Relaxed structures: ScNi2P2

One point defect at a time was put into ScNi2P2: Ni-on-P antisite; Ni vacancy; P interstitial. The perfect cell has 30 atoms. Its lattice was held, and the atoms relaxed.

ScNi2P2 (P-3m1), relaxed in r2SCAN:
{"group": "P-3m1", "cell": {"a": 3.705, "c": 6.026}, "sites": [["Ni", "2d", "1/3", "2/3", 0.3648], ["P", "2d", "1/3", "2/3", 0.7321], ["Sc", "1a", 0, 0, 0]]}

ScNi2P2 (P-3m1), relaxed in r2SCAN+rVV10:
{"group": "P-3m1", "cell": {"a": 3.693, "c": 6.015}, "sites": [["Ni", "2d", "1/3", "2/3", 0.3654], ["P", "2d", "1/3", "2/3", 0.7329], ["Sc", "1a", 0, 0, 0]]}

A neutral Ni-on-P antisite in ScNi2P2 (P-3m1), 30-atom cell, relaxed in r2SCAN:
{"group": "P31m", "cell": {"a": 6.418, "c": 12.053}, "sites": [["Ni", "1a", 0, 0, 0.1742], ["Ni", "1a", 0, 0, 0.3708], ["Ni", "1a", 0, 0, 0.6832], ["Ni", "2b", "1/3", "2/3", 0.1806], ["Ni", "2b", "1/3", "2/3", 0.6821], ["Ni", "3c", 0, 0.3335, 0.8194], ["Ni", "3c", 0, 0.3519, 0.3163], ["P", "1a", 0, 0, 0.8666], ["P", "2b", "1/3", "2/3", 0.365], ["P", "2b", "1/3", "2/3", 0.8662], ["P", "3c", 0, 0.3307, 0.1348], ["P", "3c", 0, 0.3343, 0.6358], ["Sc", "3c", 0, 0.6655, 0.0009], ["Sc", "3c", 0, 0.6776, 0.4985]]}

A neutral Ni-on-P antisite in ScNi2P2 (P-3m1), 30-atom cell, relaxed in PBEsol:
{"group": "P31m", "cell": {"a": 6.379, "c": 11.933}, "sites": [["Ni", "1a", 0, 0, 0.1757], ["Ni", "1a", 0, 0, 0.3737], ["Ni", "1a", 0, 0, 0.6825], ["Ni", "2b", "1/3", "2/3", 0.1799], ["Ni", "2b", "1/3", "2/3", 0.6819], ["Ni", "3c", 0, 0.3336, 0.8197], ["Ni", "3c", 0, 0.3501, 0.3164], ["P", "1a", 0, 0, 0.8676], ["P", "2b", "1/3", "2/3", 0.3658], ["P", "2b", "1/3", "2/3", 0.8673], ["P", "3c", 0, 0.3306, 0.1333], ["P", "3c", 0, 0.3341, 0.6346], ["Sc", "3c", 0, 0.6659, 0.0007], ["Sc", "3c", 0, 0.6748, 0.4988]]}

A neutral Ni-on-P antisite in ScNi2P2 (P-3m1), 30-atom cell, relaxed in r2SCAN+rVV10:
{"group": "P31m", "cell": {"a": 6.396, "c": 12.031}, "sites": [["Ni", "1a", 0, 0, 0.3168], ["Ni", "1a", 0, 0, 0.6287], ["Ni", "1a", 0, 0, 0.8248], ["Ni", "2b", "1/3", "2/3", 0.3177], ["Ni", "2b", "1/3", "2/3", 0.8193], ["Ni", "3c", 0, 0.6491, 0.6838], ["Ni", "3c", 0, 0.6665, 0.1809], ["P", "1a", 0, 0, 0.1331], ["P", "2b", "1/3", "2/3", 0.1335], ["P", "2b", "1/3", "2/3", 0.6349], ["P", "3c", 0, 0.6656, 0.3646], ["P", "3c", 0, 0.6694, 0.8655], ["Sc", "3c", 0, 0.323, 0.5015], ["Sc", "3c", 0, 0.3344, 0.9991]]}

A neutral Ni vacancy in ScNi2P2 (P-3m1), 30-atom cell, relaxed in r2SCAN:
{"group": "P31m", "cell": {"a": 6.418, "c": 12.053}, "sites": [["Ni", "1a", 0, 0, 0.6841], ["Ni", "2b", "1/3", "2/3", 0.1798], ["Ni", "2b", "1/3", "2/3", 0.682], ["Ni", "3c", 0, 0.3338, 0.8175], ["Ni", "3c", 0, 0.3339, 0.3191], ["P", "1a", 0, 0, 0.3583], ["P", "1a", 0, 0, 0.8693], ["P", "2b", "1/3", "2/3", 0.3637], ["P", "2b", "1/3", "2/3", 0.8668], ["P", "3c", 0, 0.3331, 0.6339], ["P", "3c", 0, 0.3339, 0.1361], ["Sc", "3c", 0, 0.6697, 0.0022], ["Sc", "3c", 0, 0.6731, 0.4984]]}

A neutral Ni vacancy in ScNi2P2 (P-3m1), 30-atom cell, relaxed in PBEsol:
{"group": "P31m", "cell": {"a": 6.379, "c": 11.933}, "sites": [["Ni", "1a", 0, 0, 0.6836], ["Ni", "2b", "1/3", "2/3", 0.1797], ["Ni", "2b", "1/3", "2/3", 0.6816], ["Ni", "3c", 0, 0.3336, 0.8178], ["Ni", "3c", 0, 0.3351, 0.3196], ["P", "1a", 0, 0, 0.3565], ["P", "1a", 0, 0, 0.8702], ["P", "2b", "1/3", "2/3", 0.3653], ["P", "2b", "1/3", "2/3", 0.8677], ["P", "3c", 0, 0.3277, 0.1361], ["P", "3c", 0, 0.3333, 0.6327], ["Sc", "3c", 0, 0.668, 0.0019], ["Sc", "3c", 0, 0.6734, 0.4983]]}

A neutral Ni vacancy in ScNi2P2 (P-3m1), 30-atom cell, relaxed in r2SCAN+rVV10:
{"group": "P31m", "cell": {"a": 6.396, "c": 12.031}, "sites": [["Ni", "1a", 0, 0, 0.3158], ["Ni", "2b", "1/3", "2/3", 0.3178], ["Ni", "2b", "1/3", "2/3", 0.82], ["Ni", "3c", 0, 0.6658, 0.681], ["Ni", "3c", 0, 0.6662, 0.1827], ["P", "1a", 0, 0, 0.1305], ["P", "1a", 0, 0, 0.6422], ["P", "2b", "1/3", "2/3", 0.133], ["P", "2b", "1/3", "2/3", 0.6359], ["P", "3c", 0, 0.6668, 0.3664], ["P", "3c", 0, 0.668, 0.8638], ["Sc", "3c", 0, 0.3269, 0.5017], ["Sc", "3c", 0, 0.3307, 0.9978]]}

A neutral P interstitial in ScNi2P2 (P-3m1), 30-atom cell, relaxed in r2SCAN:
31
Lattice="5.558 3.2089 0 5.558 -3.2089 0 0 0 -12.0528" pbc="T T T"
P 3.782 -2.095 -10.452
P 7.495 -2.075 -10.507
P 5.656 1.11 -10.507
Ni 5.663 -1.009 -9.96
Ni 1.898 -0.946 -10.031
Ni 3.835 2.116 -10.031
Ni 7.922 0.295 -8.751
Ni 7.427 -2.129 -8.27
Ni 5.576 1.079 -8.27
P 1.813 -0.986 -7.701
P 5.594 -1.049 -7.732
P 3.758 2.063 -7.701
P 3.759 -2.108 -7.338
Sc 7.355 -0.032 -5.941
Sc 3.703 0.069 -5.945
Sc 5.617 3.172 -5.945
P 7.426 -2.127 -4.36
P 5.576 1.077 -4.36
P 3.719 -2.131 -4.302
Ni 1.878 -1.059 -3.838
Ni 5.566 -1.065 -3.836
Ni 9.285 -1.053 -3.838
Ni 3.756 -2.11 -2.128
Ni 7.466 -2.1 -2.149
Ni 5.62 1.098 -2.149
P 1.907 -1.028 -1.625
P 5.613 -1.038 -1.619
P 3.768 2.166 -1.625
Sc 5.603 -3.149 -0.011
Sc 3.78 0.009 -0.011
Sc 7.514 0.06 -0.003

A neutral P interstitial in ScNi2P2 (P-3m1), 30-atom cell, relaxed in PBEsol:
31
Lattice="5.5248 3.1897 0 5.5248 -3.1897 0 0 0 -11.9326" pbc="T T T"
Sc 7.48 0.065 -11.929
P 7.46 -2.051 -10.418
P 5.637 1.107 -10.418
P 3.769 -2.077 -10.335
Ni 5.635 -0.999 -9.861
Ni 1.896 -0.928 -9.932
Ni 3.828 2.106 -9.932
Ni 7.829 0.267 -8.691
Ni 1.849 1.062 -8.183
Ni 5.528 1.071 -8.183
P 1.791 -0.989 -7.615
P 5.562 -1.042 -7.643
P 3.722 2.046 -7.615
P 3.723 -2.103 -7.275
Sc 7.308 -0.034 -5.888
Sc 3.677 0.061 -5.892
Sc 5.575 3.154 -5.892
P 3.696 -2.119 -4.286
P 7.379 -2.117 -4.326
P 5.539 1.07 -4.326
Ni 1.865 -1.055 -3.796
Ni 5.533 -1.059 -3.794
Ni 9.227 -1.048 -3.796
Ni 3.738 -2.095 -2.109
Ni 7.427 -2.083 -2.124
Ni 5.593 1.094 -2.124
P 1.903 -1.018 -1.589
P 5.585 -1.028 -1.584
P 3.753 2.157 -1.589
Sc 5.576 -3.124 -0.008
Sc 3.766 0.012 -0.008

A neutral P interstitial in ScNi2P2 (P-3m1), 30-atom cell, relaxed in r2SCAN+rVV10:
31
Lattice="5.5394 3.1982 0 5.5394 -3.1982 0 0 0 -12.0306" pbc="T T T"
P 7.473 -2.064 -10.489
P 5.642 1.108 -10.489
P 3.773 -2.086 -10.431
Ni 1.895 -0.939 -10.01
Ni 3.827 2.111 -10.01
Ni 5.647 -1.004 -9.938
Ni 7.881 0.286 -8.745
Ni 1.86 1.073 -8.254
Ni 5.552 1.074 -8.254
P 1.804 -0.985 -7.683
P 5.572 -1.047 -7.714
P 3.741 2.055 -7.683
P 3.74 -2.105 -7.331
Sc 7.329 -0.033 -5.933
Sc 3.69 0.067 -5.935
Sc 5.596 3.162 -5.935
P 7.401 -2.12 -4.355
P 5.557 1.073 -4.355
P 3.706 -2.124 -4.301
Ni 1.872 -1.056 -3.827
Ni 5.548 -1.061 -3.825
Ni 9.254 -1.049 -3.827
Ni 3.745 -2.102 -2.128
Ni 7.443 -2.092 -2.148
Ni 5.603 1.095 -2.148
P 1.903 -1.024 -1.618
P 5.596 -1.033 -1.612
P 3.758 2.16 -1.618
Sc 5.587 -3.137 -0.01
Sc 3.77 0.01 -0.01
Sc 7.492 0.061 -0.002
